Relaxed structures: WMoS2Se2

One point defect at a time was put into WMoS2Se2: S vacancy (next to 3 Mo); W vacancy; Se interstitial. The perfect cell has 24 atoms. Its lattice was held, and the atoms relaxed.

A neutral S vacancy (next to 3 Mo) in WMoS2Se2 (P3m1), 24-atom cell, relaxed in PBE+D3(BJ) (VASP):
{"group": "P3m1", "cell": {"a": 6.442, "c": 12.52}, "sites": [["Mo", "1c", "2/3", "1/3", 0.2651], ["Mo", "3d", 0.1646, 0.3291, 0.2648], ["S", "1b", "1/3", "2/3", 0.6126], ["S", "3d", 0.3323, 0.1661, 0.6121], ["S", "3d", 0.5005, 0.001, 0.3859], ["Se", "1a", 0, 0, 0.1303], ["Se", "1b", "1/3", "2/3", 0.8725], ["Se", "3d", 0.0047, 0.5024, 0.1293], ["Se", "3d", 0.3337, 0.1669, 0.8725], ["W", "1c", "2/3", "1/3", 0.7347], ["W", "3d", 0.1666, 0.3332, 0.7353]]}

A neutral W vacancy in WMoS2Se2 (P3m1), 24-atom cell, spin-polarized, relaxed in PBE+D3(BJ) (VASP):
{"group": "P3m1", "cell": {"a": 6.442, "c": 12.52}, "sites": [["Mo", "1a", 0, 0, 0.2672], ["Mo", "3d", 0.0005, 0.5003, 0.2682], ["S", "1b", "1/3", "2/3", 0.3911], ["S", "1c", "2/3", "1/3", 0.6089], ["S", "3d", 0.1599, 0.3198, 0.6152], ["S", "3d", 0.3322, 0.1661, 0.3893], ["Se", "1b", "1/3", "2/3", 0.1316], ["Se", "1c", "2/3", "1/3", 0.8603], ["Se", "3d", 0.1682, 0.3364, 0.8718], ["Se", "3d", 0.3343, 0.1671, 0.131], ["W", "3d", 0.0122, 0.5061, 0.7259]]}

A neutral Se interstitial in WMoS2Se2 (P3m1), 24-atom cell, relaxed in PBE+D3(BJ) (VASP):
25
Lattice="3.2208 -5.5787 0 -6.4417 0 0 0 0 -12.5204" pbc="T T T"
Se -1.61 -0.015 -12.478
Se -3.196 -3.799 -10.596
Se -0.025 -3.799 -10.596
Se -4.831 -1.003 -10.627
Se -1.61 -1.077 -10.388
W 1.61 -2.868 -8.899
W -6.404 -0.061 -8.855
W -3.258 -0.061 -8.855
W -1.61 -2.929 -8.809
S -4.831 -1.024 -7.351
S -1.61 -0.998 -7.359
S -3.252 -3.799 -7.337
S 0.031 -3.799 -7.337
S 1.61 -4.657 -5.026
S -1.61 -4.63 -5.028
S -3.19 -1.858 -5.04
S -0.03 -1.858 -5.04
Mo -4.831 -2.727 -3.582
Mo -1.61 -2.786 -3.488
Mo -6.404 -0.016 -3.541
Mo -3.259 -0.016 -3.541
Se 1.61 -4.581 -2.034
Se -1.61 -4.656 -1.777
Se -3.245 -1.85 -1.801
Se 0.024 -1.85 -1.801
